Relaxed structures: Y2IrRh

In Y2IrRh, every Y atom was replaced by Ti, La or Hf. Each began in the structure of Y2IrRh, and the atoms and the lattice relaxed within its symmetry.

Y2IrRh (Fm-3m), relaxed in r2SCAN+D3(BJ)-ATM (our DFT code):
{"group": "Fm-3m", "cell": {"a": 6.808}, "sites": [["Ir", "4b", 0, 0, 0.5], ["Rh", "4a", 0, 0, 0], ["Y", "8c", 0.25, 0.25, 0.25]]}

Y2IrRh (Fm-3m), relaxed in rMS-RPBEl (VASP):
{"group": "Fm-3m", "cell": {"a": 6.842}, "sites": [["Ir", "4b", 0, 0, 0.5], ["Rh", "4a", 0, 0, 0], ["Y", "8c", 0.25, 0.25, 0.25]]}

Ti2IrRh (Fm-3m), unstable to distortion according to a learned potential, relaxed in r2SCAN (our DFT code):
{"group": "Fm-3m", "cell": {"a": 6.191}, "sites": [["Ir", "4b", 0, 0, 0.5], ["Rh", "4a", 0, 0, 0], ["Ti", "8c", 0.25, 0.25, 0.25]]}

Ti2IrRh (Fm-3m), unstable to distortion according to a learned potential, relaxed in PBEsol (our DFT code):
{"group": "Fm-3m", "cell": {"a": 6.154}, "sites": [["Ir", "4b", 0, 0, 0.5], ["Rh", "4a", 0, 0, 0], ["Ti", "8c", 0.25, 0.25, 0.25]]}

Ti2IrRh (Fm-3m), unstable to distortion according to a learned potential, relaxed in r2SCAN+D3(BJ)-ATM (our DFT code):
{"group": "Fm-3m", "cell": {"a": 6.176}, "sites": [["Ir", "4b", 0, 0, 0.5], ["Rh", "4a", 0, 0, 0], ["Ti", "8c", 0.25, 0.25, 0.25]]}

Ti2IrRh (Fm-3m), unstable to distortion according to a learned potential, relaxed in rMS-RPBEl (VASP):
{"group": "Fm-3m", "cell": {"a": 6.198}, "sites": [["Ir", "4b", 0, 0, 0.5], ["Rh", "4a", 0, 0, 0], ["Ti", "8c", 0.25, 0.25, 0.25]]}

La2IrRh (Fm-3m), relaxed in PBEsol (our DFT code):
{"group": "Fm-3m", "cell": {"a": 7.073}, "sites": [["Ir", "4b", 0, 0, 0.5], ["La", "8c", 0.25, 0.25, 0.25], ["Rh", "4a", 0, 0, 0]]}

La2IrRh (Fm-3m), relaxed in r2SCAN+D3(BJ)-ATM (our DFT code):
{"group": "Fm-3m", "cell": {"a": 7.136}, "sites": [["Ir", "4b", 0, 0, 0.5], ["La", "8c", 0.25, 0.25, 0.25], ["Rh", "4a", 0, 0, 0]]}

La2IrRh (Fm-3m), relaxed in rMS-RPBEl (VASP):
{"group": "Fm-3m", "cell": {"a": 7.139}, "sites": [["Ir", "4b", 0, 0, 0.5], ["La", "8c", 0.25, 0.25, 0.25], ["Rh", "4a", 0, 0, 0]]}

Hf2IrRh (Fm-3m), unstable to distortion according to a learned potential, relaxed in r2SCAN (our DFT code):
{"group": "Fm-3m", "cell": {"a": 6.518}, "sites": [["Hf", "8c", 0.25, 0.25, 0.25], ["Ir", "4b", 0, 0, 0.5], ["Rh", "4a", 0, 0, 0]]}

Hf2IrRh (Fm-3m), unstable to distortion according to a learned potential, relaxed in PBEsol (our DFT code):
{"group": "Fm-3m", "cell": {"a": 6.478}, "sites": [["Hf", "8c", 0.25, 0.25, 0.25], ["Ir", "4b", 0, 0, 0.5], ["Rh", "4a", 0, 0, 0]]}

Hf2IrRh (Fm-3m), unstable to distortion according to a learned potential, relaxed in r2SCAN+D3(BJ)-ATM (our DFT code):
{"group": "Fm-3m", "cell": {"a": 6.503}, "sites": [["Hf", "8c", 0.25, 0.25, 0.25], ["Ir", "4b", 0, 0, 0.5], ["Rh", "4a", 0, 0, 0]]}

Hf2IrRh (Fm-3m), unstable to distortion according to a learned potential, relaxed in rMS-RPBEl (VASP):
{"group": "Fm-3m", "cell": {"a": 6.497}, "sites": [["Hf", "8c", 0.25, 0.25, 0.25], ["Ir", "4b", 0, 0, 0.5], ["Rh", "4a", 0, 0, 0]]}

Hf2IrRh (Fm-3m), held on the lattice of Y2IrRh, relaxed in r2SCAN (our DFT code):
{"group": "Fm-3m", "cell": {"a": 6.83}, "sites": [["Hf", "8c", 0.25, 0.25, 0.25], ["Ir", "4b", 0, 0, 0.5], ["Rh", "4a", 0, 0, 0]]}

Hf2IrRh (Fm-3m), held on the lattice of Y2IrRh, relaxed in PBEsol (our DFT code):
{"group": "Fm-3m", "cell": {"a": 6.766}, "sites": [["Hf", "8c", 0.25, 0.25, 0.25], ["Ir", "4b", 0, 0, 0.5], ["Rh", "4a", 0, 0, 0]]}

Hf2IrRh (Fm-3m), held on the lattice of Y2IrRh, relaxed in r2SCAN+D3(BJ)-ATM (our DFT code):
{"group": "Fm-3m", "cell": {"a": 6.808}, "sites": [["Hf", "8c", 0.25, 0.25, 0.25], ["Ir", "4b", 0, 0, 0.5], ["Rh", "4a", 0, 0, 0]]}

Hf2IrRh (Fm-3m), held on the lattice of Y2IrRh, relaxed in rMS-RPBEl (VASP):
{"group": "Fm-3m", "cell": {"a": 6.842}, "sites": [["Hf", "8c", 0.25, 0.25, 0.25], ["Ir", "4b", 0, 0, 0.5], ["Rh", "4a", 0, 0, 0]]}
